Relaxed structures: Sc2Ge2O7

In Sc2Ge2O7, every Sc atom was replaced by Al or Lu. Each began in the structure of Sc2Ge2O7, and the atoms and the lattice relaxed within its symmetry.

Lu2Ge2O7 (C2/m), held on the lattice of Sc2Ge2O7, relaxed in HSE06 (VASP):
{"group": "C2/m", "cell": {"a": 6.555, "b": 8.732, "c": 4.923, "beta": 102.74}, "sites": [["Ge", "4i", 0.2379, 0, 0.411], ["Lu", "4g", 0, 0.3045, 0], ["O", "2c", 0, 0, 0.5], ["O", "4i", 0.0903, 0.5, 0.2719], ["O", "8j", 0.2446, 0.165, 0.2219]]}

Lu2Ge2O7 (C2/m), held on the lattice of Sc2Ge2O7, relaxed in PBEsol (VASP):
{"group": "C2/m", "cell": {"a": 6.525, "b": 8.72, "c": 4.929, "beta": 102.45}, "sites": [["Ge", "4i", 0.241, 0, 0.4111], ["Lu", "4g", 0, 0.3036, 0], ["O", "2c", 0, 0, 0.5], ["O", "4i", 0.0861, 0.5, 0.2696], ["O", "8j", 0.2456, 0.1677, 0.2231]]}

Lu2Ge2O7 (C2/m), held on the lattice of Sc2Ge2O7, relaxed in r2SCAN (VASP):
{"group": "C2/m", "cell": {"a": 6.573, "b": 8.729, "c": 4.932, "beta": 102.62}, "sites": [["Ge", "4i", 0.2389, 0, 0.4118], ["Lu", "4g", 0, 0.3038, 0], ["O", "2c", 0, 0, 0.5], ["O", "4i", 0.0898, 0.5, 0.27], ["O", "8j", 0.2458, 0.1663, 0.2231]]}
